Relaxed structures: SnGe2Si3N8

One point defect at a time was put into SnGe2Si3N8: N vacancy (site 5 of 8); N vacancy (site 8 of 8); Si vacancy (site 3 of 3). The perfect cell has 28 atoms. Its lattice was held, and the atoms relaxed.

SnGe2Si3N8 (Pm), relaxed in PBEsol (VASP):
{"group": "Pm", "cell": {"a": 7.93, "b": 3.044, "c": 7.99, "beta": 119.3}, "sites": [["Ge", "1a", 0.1777, 0, 0.4016], ["Ge", "1b", 0.7612, 0.5, 0.1661], ["N", "1a", 0.3475, 0, 0.6605], ["N", "1a", 0.3553, 0, 0.3163], ["N", "1a", 0.6896, 0, 0.0134], ["N", "1a", 0.9399, 0, 0.6468], ["N", "1b", 0.0285, 0.5, 0.3225], ["N", "1b", 0.3052, 0.5, 0.0075], ["N", "1b", 0.6653, 0.5, 0.336], ["N", "1b", 0.672, 0.5, 0.7007], ["Si", "1a", 0.5975, 0, 0.7616], ["Si", "1b", 0.4188, 0.5, 0.2506], ["Si", "1b", 0.812, 0.5, 0.5842], ["Sn", "1a", 0.2296, 0, 0.8322]]}

A neutral N vacancy (site 5 of 8) in SnGe2Si3N8 (Pm), 28-atom cell, spin-polarized, relaxed in PBEsol (VASP):
27
Lattice="0 -6.0876 0 8.0441 0 0.0348 -3.9918 3.0438 6.8515" pbc="T T T"
N 5.302 -3.036 0.283
N 5.302 -0.007 0.283
Si 5.353 -4.566 1.16
Si 5.338 -1.522 1.178
Si 2.43 -4.566 1.581
Si 2.436 -1.522 1.602
N 6.818 -4.566 2.012
N 6.826 -1.522 1.997
N 1.674 -3.049 2.056
N 1.674 0.005 2.056
N 4.023 -4.566 2.277
N 4.028 -1.522 2.299
Sn -0.256 -3.043 2.727
Sn -0.256 -0.001 2.727
Ge 4.322 -1.522 4.128
Ge 4.309 1.522 4.128
N 5.272 -3.04 4.648
N 5.272 -0.004 4.648
N -0.012 -3.027 4.715
N -0.012 -0.016 4.715
N 2.638 -1.522 4.897
Ge 1.742 -3.111 5.318
Ge 1.742 0.067 5.318
Si -1.409 -3.043 5.751
Si -1.409 -0.001 5.751
N -1.476 -1.522 6.678
N -1.479 1.522 6.685

A neutral N vacancy (site 8 of 8) in SnGe2Si3N8 (Pm), 28-atom cell, spin-polarized, relaxed in PBEsol (VASP):
27
Lattice="0 -6.0876 0 8.0441 0 0.0348 -3.9918 3.0438 6.8515" pbc="T T T"
N 5.263 -3.044 0.207
Si 5.375 -4.492 1.118
Si 5.375 -1.596 1.118
Si 2.429 -4.56 1.572
Si 2.429 -1.527 1.572
N 6.857 -4.529 1.956
N 1.687 -3.044 2.047
N 6.857 -1.558 1.956
N 1.685 0 2.046
N 4.052 -4.586 2.234
N 4.052 -1.502 2.234
Sn -0.263 0 2.682
Sn -0.199 -3.044 2.849
Ge 4.304 -1.524 4.106
Ge 4.304 1.524 4.106
N 5.263 -3.044 4.604
N 5.247 0 4.62
N -0.032 0 4.672
N 0.027 -3.044 4.868
N 2.629 -1.565 4.909
N 2.629 1.565 4.909
Ge 1.72 0 5.276
Si -1.461 -3.044 5.747
Ge 1.699 -3.044 5.738
Si -1.428 0 5.713
N -1.512 -1.518 6.664
N -1.512 1.518 6.664

A neutral Si vacancy (site 3 of 3) in SnGe2Si3N8 (Pm), 28-atom cell, spin-polarized, relaxed in PBEsol (VASP):
27
Lattice="0 -6.0876 0 8.0441 0 0.0348 -3.9918 3.0438 6.8515" pbc="T T T"
N 5.101 -2.93 0.26
N 5.101 -0.114 0.26
Si 5.318 -1.522 1.235
Si 2.505 -4.566 1.541
Si 2.458 -1.522 1.599
N 6.696 -4.566 1.778
N 1.703 -3.055 1.999
N 6.848 -1.522 1.967
N 1.703 0.011 1.999
N 4.065 -4.566 2.36
N 4.023 -1.522 2.392
Sn -0.275 -3.11 2.644
Sn -0.275 0.066 2.644
Ge 4.336 -1.522 4.221
Ge 4.365 1.522 4.179
N 0.01 -3.029 4.654
N 5.273 -3.046 4.714
N 0.01 -0.015 4.654
N 5.273 0.002 4.714
N 2.667 1.522 4.921
N 2.653 -1.522 4.989
Ge 1.709 -3.05 5.39
Ge 1.709 0.007 5.39
Si -1.343 -3.035 5.737
Si -1.343 -0.009 5.737
N -1.44 -1.522 6.647
N -1.388 1.522 6.678
